Crystal record: Zr4ZnC2Bi (P-6m2)

The starting structure is a calculated one from the Open Quantum Materials Database.

How was it computed?
The geometry is from r2SCAN (VASP, 520 eV cutoff) under symmetry constraints. Single-point runs followed with the hybrid HSE06 (VASP). Values from PBEsol (GPAW) and the machine-learned potential MACE-MPA-0 follow a separate relaxation.

Computing times, on virtual CPUs of a shared Intel Xeon server
Method | k-points | One run
r2SCAN (VASP) | 12×12×3 | not given
r2SCAN (GPAW) | 12×12×3 | 1.8 min on 8 CPUs
PBEsol (GPAW) | 12×12×3 | 2.6 min on 2 CPUs
MS0 (VASP) | 12×12×3 | not given
HSE06 (VASP) | 10×10×2 | not given
MACE-MPA-0 | n/a | under 1 s on 1 CPU
One run is the wall time to compute the 8-atom cell from scratch, at fixed geometry with those k-points, plus any analysis of its bands, orbitals and charges, which differs between methods. HSE06 (VASP) takes its exact exchange from every second k-point along each axis.

The formation energy's elemental references include diamond-cubic C. HSE06 tends to make a metal's bands too wide and its moments too large, so a GGA is often nearer to measurement. The density of states is a broadened average over interpolated bands, and can be 20% or more from the value at the Fermi level itself. The k-mesh alone can make changes of about 3% in the density of states, so its trend here is hardly resolved.

Where are the atoms?
data_Zr4ZnC2Bi
_symmetry_space_group_name_H-M 'P-6m2'
_symmetry_Int_Tables_number 187
_cell_length_a 3.393
_cell_length_b 3.393
_cell_length_c 14.382
_cell_angle_alpha 90
_cell_angle_beta 90
_cell_angle_gamma 120
loop_
_atom_site_label
_atom_site_fract_x
_atom_site_fract_y
_atom_site_fract_z
C1 0.3333 0.6667 0.2437
Zn1 0.6667 0.3333 0
Zr1 0.6667 0.3333 0.3291
Zr2 0 0 0.157
Bi1 0 0 0.5

What is known of its stability?
At 0 K, MACE-MPA-0 finds no imaginary vibration in a supercell of 32 atoms.

What does the calculation predict?
Property | Method and value
Formation energy (eV/atom) | r2SCAN gives −0.703, PBEsol gives −0.665, MACE-MPA-0 gives −0.652
Volume per atom (Å³) | r2SCAN gives 17.92, PBEsol gives 17.34, MACE-MPA-0 gives 17.97
Bulk modulus (GPa) | MACE-MPA-0 gives 108
Density of states at E_F (states/eV per atom) | r2SCAN gives 0.53, HSE06 gives 0.38, PBEsol gives 0.59

It has no band gap in r2SCAN, and the states at the Fermi level are mainly Zr d. It has none in HSE06 either.